Relaxed structures: Cd4Mg3ZnTe8

Hydrostatic pressure was applied to Cd4Mg3ZnTe8. The atoms and the lattice relaxed at each pressure.

Cd4Mg3ZnTe8 (I-4m2), relaxed in PBE (SIESTA):
{"group": "I-4m2", "cell": {"a": 9.295, "c": 13.096}, "sites": [["Cd", "8g", 0.2494, 0.2494, 0.5], ["Mg", "2c", 0, 0.5, 0.25], ["Mg", "4e", 0, 0, 0.2497], ["Te", "8i", 0, 0.2502, 0.1279], ["Te", "8i", 0, 0.2564, 0.631], ["Zn", "2d", 0, 0.5, 0.75]]}

Cd4Mg3ZnTe8 (I-4m2), at 0.5 GPa, relaxed in PBEsol (VASP):
{"group": "I-4m2", "cell": {"a": 9.063, "c": 12.727}, "sites": [["Cd", "8g", 0.2493, 0.2493, 0.5], ["Mg", "2c", 0, 0.5, 0.25], ["Mg", "4e", 0, 0, 0.2511], ["Te", "8i", 0, 0.2497, 0.1274], ["Te", "8i", 0, 0.259, 0.631], ["Zn", "2d", 0, 0.5, 0.75]]}

Cd4Mg3ZnTe8 (I-4m2), at 0.5 GPa, relaxed in PBE (SIESTA):
{"group": "I-4m2", "cell": {"a": 9.247, "c": 13.049}, "sites": [["Cd", "8g", 0.2495, 0.2495, 0.5], ["Mg", "2d", 0, 0.5, 0.75], ["Mg", "4e", 0, 0, 0.2502], ["Te", "8i", 0, 0.25, 0.8718], ["Te", "8i", 0, 0.2565, 0.3689], ["Zn", "2c", 0, 0.5, 0.25]]}

Cd4Mg3ZnTe8 (I-4m2), at 1 GPa, relaxed in PBEsol (VASP):
{"group": "I-4m2", "cell": {"a": 9.03, "c": 12.673}, "sites": [["Cd", "8g", 0.2492, 0.2492, 0.5], ["Mg", "2c", 0, 0.5, 0.25], ["Mg", "4e", 0, 0, 0.2512], ["Te", "8i", 0, 0.2496, 0.1276], ["Te", "8i", 0, 0.2591, 0.6311], ["Zn", "2d", 0, 0.5, 0.75]]}

Cd4Mg3ZnTe8 (I-4m2), at 1 GPa, relaxed in PBE (SIESTA):
{"group": "I-4m2", "cell": {"a": 9.214, "c": 12.978}, "sites": [["Cd", "8g", 0.2495, 0.2495, 0.5], ["Mg", "2c", 0, 0.5, 0.25], ["Mg", "4e", 0, 0, 0.2502], ["Te", "8i", 0, 0.25, 0.1283], ["Te", "8i", 0, 0.2565, 0.6313], ["Zn", "2d", 0, 0.5, 0.75]]}

Cd4Mg3ZnTe8 (I-4m2), at 1.5 GPa, relaxed in PBEsol (VASP):
{"group": "I-4m2", "cell": {"a": 9.0, "c": 12.62}, "sites": [["Cd", "8g", 0.2492, 0.2492, 0.5], ["Mg", "2d", 0, 0.5, 0.75], ["Mg", "4e", 0, 0, 0.2515], ["Te", "8i", 0, 0.2495, 0.8723], ["Te", "8i", 0, 0.2591, 0.3689], ["Zn", "2c", 0, 0.5, 0.25]]}

Cd4Mg3ZnTe8 (I-4m2), at 1.5 GPa, relaxed in PBE (SIESTA):
{"group": "I-4m2", "cell": {"a": 9.18, "c": 12.913}, "sites": [["Cd", "8g", 0.2495, 0.2495, 0.5], ["Mg", "2d", 0, 0.5, 0.75], ["Mg", "4e", 0, 0, 0.2502], ["Te", "8i", 0, 0.25, 0.8718], ["Te", "8i", 0, 0.2565, 0.3688], ["Zn", "2c", 0, 0.5, 0.25]]}
